Relaxed structures: NiCl2

Sheets with different numbers of (0001) layers were taken from layered NiCl2, stacked as in the bulk. Each sheet stands free in vacuum, and its atoms and in-plane lattice relaxed.

A sheet of NiCl2 (R-3m), 4 layers, spin-polarized, relaxed in rev-vdW-DF2 (VASP):
12
Lattice="3.4454 0 0 -1.7227 2.9838 0 0 0 32.5862" pbc="T T F"
Cl 1.723 0.995 6.418
Ni 0 0 7.734
Cl 0 1.989 9.047
Cl 0 0 12.124
Ni 0 1.989 13.438
Cl 1.723 0.995 14.752
Cl 0 1.989 17.834
Ni 1.723 0.995 19.148
Cl 0 0 20.462
Cl 1.723 0.995 23.539
Ni 0 0 24.852
Cl 0 1.989 26.168
